Relaxed structures: Hf4MgN2S

In Hf4MgN2S, every S atom was replaced by O, Se or Te. Each began in the structure of Hf4MgN2S, and the atoms and the lattice relaxed within its symmetry.

Hf4MgN2S (P-6m2), relaxed in r2SCAN (VASP):
{"group": "P-6m2", "cell": {"a": 3.267, "c": 13.548}, "sites": [["Hf", "2g", 0, 0, 0.1888], ["Hf", "2i", "2/3", "1/3", 0.3676], ["Mg", "1e", "2/3", "1/3", 0], ["N", "2h", "1/3", "2/3", 0.2755], ["S", "1b", 0, 0, 0.5]]}

Hf4MgN2S (P-6m2), relaxed in PBEsol (VASP):
{"group": "P-6m2", "cell": {"a": 3.249, "c": 13.47}, "sites": [["Hf", "2g", 0, 0, 0.1893], ["Hf", "2i", "2/3", "1/3", 0.3681], ["Mg", "1e", "2/3", "1/3", 0], ["N", "2h", "1/3", "2/3", 0.2753], ["S", "1b", 0, 0, 0.5]]}

Hf4MgN2S (P-6m2), relaxed in MS0 (VASP):
{"group": "P-6m2", "cell": {"a": 3.262, "c": 13.501}, "sites": [["Hf", "2g", 0, 0, 0.1889], ["Hf", "2i", "2/3", "1/3", 0.3673], ["Mg", "1e", "2/3", "1/3", 0], ["N", "2h", "1/3", "2/3", 0.2747], ["S", "1b", 0, 0, 0.5]]}

Hf4MgN2O (P-6m2), relaxed in PBEsol (VASP):
{"group": "P-6m2", "cell": {"a": 3.175, "c": 12.959}, "sites": [["Hf", "2g", 0, 0, 0.1978], ["Hf", "2i", "2/3", "1/3", 0.3851], ["Mg", "1e", "2/3", "1/3", 0], ["N", "2h", "1/3", "2/3", 0.2924], ["O", "1b", 0, 0, 0.5]]}

Hf4MgN2O (P-6m2), relaxed in MS0 (VASP):
{"group": "P-6m2", "cell": {"a": 3.187, "c": 12.961}, "sites": [["Hf", "2g", 0, 0, 0.1976], ["Hf", "2i", "2/3", "1/3", 0.3844], ["Mg", "1e", "2/3", "1/3", 0], ["N", "2h", "1/3", "2/3", 0.2932], ["O", "1b", 0, 0, 0.5]]}

Hf4MgN2Se (P-6m2), relaxed in PBEsol (VASP):
{"group": "P-6m2", "cell": {"a": 3.277, "c": 13.691}, "sites": [["Hf", "2g", 0, 0, 0.1856], ["Hf", "2i", "2/3", "1/3", 0.3595], ["Mg", "1e", "2/3", "1/3", 0], ["N", "2h", "1/3", "2/3", 0.2698], ["Se", "1b", 0, 0, 0.5]]}

Hf4MgN2Se (P-6m2), relaxed in MS0 (VASP):
{"group": "P-6m2", "cell": {"a": 3.288, "c": 13.712}, "sites": [["Hf", "2g", 0, 0, 0.1856], ["Hf", "2i", "2/3", "1/3", 0.3594], ["Mg", "1e", "2/3", "1/3", 0], ["N", "2h", "1/3", "2/3", 0.2694], ["Se", "1b", 0, 0, 0.5]]}

Hf4MgN2Te (P-6m2), relaxed in PBEsol (VASP):
{"group": "P-6m2", "cell": {"a": 3.327, "c": 14.005}, "sites": [["Hf", "2g", 0, 0, 0.1808], ["Hf", "2i", "2/3", "1/3", 0.3461], ["Mg", "1e", "2/3", "1/3", 0], ["N", "2h", "1/3", "2/3", 0.2614], ["Te", "1b", 0, 0, 0.5]]}

Hf4MgN2Te (P-6m2), relaxed in MS0 (VASP):
{"group": "P-6m2", "cell": {"a": 3.329, "c": 14.041}, "sites": [["Hf", "2g", 0, 0, 0.1809], ["Hf", "2i", "2/3", "1/3", 0.3469], ["Mg", "1e", "2/3", "1/3", 0], ["N", "2h", "1/3", "2/3", 0.261], ["Te", "1b", 0, 0, 0.5]]}
